Computed properties of FeCo6Ni2 (Immm)

The starting structure is a calculated one from the Alexandria database (agm005649820).

How was it computed?
Structure relaxed by r2SCAN in the program VASP. Also run on that structure: GAM (VASP). Relaxed separately: PBEsol (VASP) and the machine-learned potential MACE-MPA-0.

Computing times, on virtual CPUs of a shared Intel Xeon server
Method | k-points | One run
r2SCAN (VASP) | 13×13×13 | not given
PBEsol (VASP) | 13×13×13 | not given
GAM (VASP) | 13×13×13 | not given
MACE-MPA-0 | n/a | under 1 s on 1 CPU
PBEsol+DMFT (w2dynamics) | 14×14×14 | 23 min on 16 CPUs
One run is the wall time to compute the 9-atom cell from scratch, at fixed geometry with those k-points, plus any analysis of its bands, orbitals and charges, which differs between methods. DMFT's k-points and times are for primitive cells, which can have fewer atoms, and one run covers its bands and all the iterations of its loop.

r2SCAN tends to overstate a metal's moments. GAM is a nonseparable gradient functional of the Minnesota family, made for molecules, including those with transition metals. The density of states is a broadened average over interpolated bands, and can be 20% or more from the value at the Fermi level itself. The spins were started parallel, and another order may lie lower.

Where are the atoms?
data_FeCo6Ni2
_symmetry_space_group_name_H-M 'Immm'
_symmetry_Int_Tables_number 71
_cell_length_a 2.45
_cell_length_b 7.338
_cell_length_c 10.848
_cell_angle_alpha 90
_cell_angle_beta 90
_cell_angle_gamma 90
loop_
_atom_site_label
_atom_site_fract_x
_atom_site_fract_y
_atom_site_fract_z
Fe1 0 0 0
Co1 0 0.3293 0
Co2 0 0.3343 0.3282
Ni1 0 0 0.3354

What is known of its stability?
At 0 K, MACE-MPA-0 finds no imaginary vibration in a supercell of 36 atoms.

What does the calculation predict?
Property | r2SCAN | PBEsol | MACE-MPA-0 | GAM
Formation energy (eV/atom) | −0.008 | 0.018 | 0.003 | n/a
Spin moment per atom (μB) | 1.68 | 1.49 | n/a | 1.65
Volume per atom (Å³) | 10.84 | 10.47 | 11.05 | n/a
Bulk modulus (GPa) | n/a | n/a | 191 | n/a
Density of states at E_F (states/eV per atom) | 0.93 | 1.13 | n/a | 1.17

It has no band gap in r2SCAN, and the states at the Fermi level are mainly Co d and Ni d. In Quantum ESPRESSO, PBEsol converged to another spin state. Dynamical mean-field theory (PBEsol+DMFT in w2dynamics; U = 7.3 eV and J = 0.88 eV on Co d; U = 6.6 eV and J = 0.82 eV on Fe d; U = 8.5 eV and J = 0.93 eV on Ni d) describes the paramagnet at 600 K. Such results depend on U and J. The paramagnet is a metal whose carriers scatter off the localised d electrons of Fe, so no mass enhancement is given. It has unscreened d moments of up to 1.9 μB.